Relaxed structures: Ge5Si9

In Ge5Si9, one Ge atom in 15 (site 5 of 5) was replaced by Al, P or Bi. All runs used one cell of 42 atoms, in which the atoms and the lattice relaxed.

Ge5Si9 (R3m), relaxed in PBEsol:
{"group": "R3m", "cell": {"a": 3.897, "c": 66.793}, "sites": [["Ge", "3a", 0, 0, 0.3575], ["Ge", "3a", 0, 0, 0.3941], ["Ge", "3a", 0, 0, 0.5], ["Ge", "3a", 0, 0, 0.6778], ["Ge", "3a", 0, 0, 0.9633], ["Si", "3a", 0, 0, 0.0729], ["Si", "3a", 0, 0, 0.108], ["Si", "3a", 0, 0, 0.214], ["Si", "3a", 0, 0, 0.2493], ["Si", "3a", 0, 0, 0.536], ["Si", "3a", 0, 0, 0.642], ["Si", "3a", 0, 0, 0.7861], ["Si", "3a", 0, 0, 0.8212], ["Si", "3a", 0, 0, 0.9273]]}

Al substituting for Ge (site 5 of 5) in Ge5Si9 (R3m), 1 in 15, relaxed in PBEsol:
42
Lattice="0.0007 6.7462 -0.0003 5.8428 -3.3725 -0.0003 -1.9459 -1.1235 -22.3275" pbc="T T T"
Ge -0.007 0.006 -21.605
Ge 3.898 -0.008 -21.605
Ge 1.959 3.379 -21.604
Ge 1.949 1.125 -20.717
Ge 0.002 4.498 -20.717
Al 3.897 -2.247 -20.648
Ge 1.949 1.125 -18.251
Ge 0.002 4.498 -18.251
Ge 3.896 -2.248 -18.206
Si 1.95 -1.124 -17.422
Si 0 2.249 -17.422
Si 3.897 2.252 -17.423
Si 1.939 -1.118 -15.072
Si 3.897 2.239 -15.073
Si 0.011 2.255 -15.072
Si -0.005 0.004 -14.315
Si 3.897 -0.006 -14.315
Si 1.955 3.377 -14.315
Si -0.002 0.003 -11.965
Si 3.897 -0.003 -11.966
Si 1.953 3.376 -11.966
Ge 1.95 1.125 -11.161
Ge 0.002 4.499 -11.161
Ge 3.896 -2.248 -11.15
Si 1.949 1.124 -8.756
Si 0.001 4.499 -8.756
Si 3.895 -2.248 -8.749
Si 1.947 -1.123 -7.995
Si 0.002 2.25 -8.002
Si 3.896 2.248 -7.996
Si 1.947 -1.124 -5.637
Si 0.001 2.249 -5.647
Si 3.896 2.249 -5.637
Si 0 0.004 -4.883
Si 3.899 -0.002 -4.883
Si 1.946 3.372 -4.883
Ge 0 0.011 -2.479
Ge 3.905 -0.005 -2.479
Ge 1.94 3.369 -2.479
Si 3.882 -2.256 -1.658
Si 1.962 1.117 -1.659
Si 0.001 4.514 -1.659

P substituting for Ge (site 5 of 5) in Ge5Si9 (R3m), 1 in 15, relaxed in PBEsol:
42
Lattice="0.0071 6.7434 0.0013 5.8435 -3.3655 0.0013 -1.9577 -1.1303 -22.1545" pbc="T T T"
Ge -0.037 0.017 -21.401
Ge 3.894 -0.037 -21.4
Ge 1.974 3.386 -21.4
P 3.885 -2.25 -20.554
Ge 1.942 1.118 -20.512
Ge -0.006 4.493 -20.512
Ge 3.896 -2.244 -18.139
Ge 1.95 1.125 -18.086
Ge 0.004 4.496 -18.086
Si 1.946 -1.124 -17.321
Si 0.001 2.247 -17.321
Si 3.898 2.252 -17.32
Si 1.958 -1.13 -14.975
Si -0.012 2.239 -14.974
Si 3.898 2.265 -14.974
Si 0.003 -0.007 -14.229
Si 3.894 0.01 -14.227
Si 1.943 3.368 -14.228
Si 0.002 -0.004 -11.882
Si 3.895 0.008 -11.88
Si 1.947 3.371 -11.879
Ge 3.892 -2.246 -11.083
Ge 1.945 1.124 -11.072
Ge 0 4.492 -11.072
Si 3.894 -2.244 -8.679
Si 1.947 1.126 -8.673
Si 0.003 4.493 -8.673
Si 1.944 -1.125 -7.934
Si -0.003 2.245 -7.923
Si 3.896 2.25 -7.933
Si 1.944 -1.124 -5.584
Si -0.003 2.245 -5.565
Si 3.896 2.25 -5.582
Si -0.007 -0.011 -4.838
Si 3.885 0.004 -4.837
Si 1.951 3.373 -4.84
Ge -0.001 -0.015 -2.433
Ge 3.884 0.011 -2.432
Ge 1.963 3.38 -2.434
Si 3.912 -2.235 -1.64
Si 1.926 1.136 -1.638
Si 0.002 4.47 -1.638

Bi substituting for Ge (site 5 of 5) in Ge5Si9 (R3m), 1 in 15, relaxed in PBEsol:
42
Lattice="0.0017 6.7774 -0.0011 5.8702 -3.3873 -0.0011 -1.9512 -1.1265 -22.4199" pbc="T T T"
Ge 0.185 -0.095 -21.8
Ge 3.924 0.209 -21.802
Ge 1.791 3.293 -21.791
Bi 3.924 -2.252 -20.761
Ge 1.967 1.131 -20.765
Ge 0.007 4.527 -20.765
Ge 1.961 1.131 -18.291
Ge 0.004 4.521 -18.291
Ge 3.916 -2.257 -18.029
Si 1.924 -1.108 -17.425
Si 3.917 2.221 -17.426
Si 0.041 2.282 -17.427
Si 1.945 -1.119 -15.078
Si 3.917 2.245 -15.079
Si 0.016 2.268 -15.078
Si -0.007 0.008 -14.332
Si 3.917 -0.009 -14.333
Si 1.97 3.396 -14.336
Si -0.003 0.006 -11.984
Si 3.918 -0.005 -11.985
Si 1.965 3.393 -11.985
Ge 3.914 -2.258 -11.174
Ge 1.961 1.131 -11.193
Ge 0.004 4.521 -11.193
Si 3.913 -2.259 -8.774
Si 1.962 1.131 -8.789
Si 0.004 4.522 -8.789
Si 0.005 2.262 -8.057
Si 1.957 -1.126 -8.04
Si 3.917 2.259 -8.041
Si 1.957 -1.127 -5.686
Si 0.004 2.261 -5.706
Si 3.917 2.26 -5.687
Si 0 0.009 -4.957
Si 3.922 -0.004 -4.958
Si 1.954 3.387 -4.96
Ge 0 0.009 -2.548
Ge 3.922 -0.003 -2.549
Ge 1.953 3.387 -2.548
Si 1.97 1.124 -1.755
Si 0.002 4.532 -1.755
Si 3.903 -2.264 -1.75
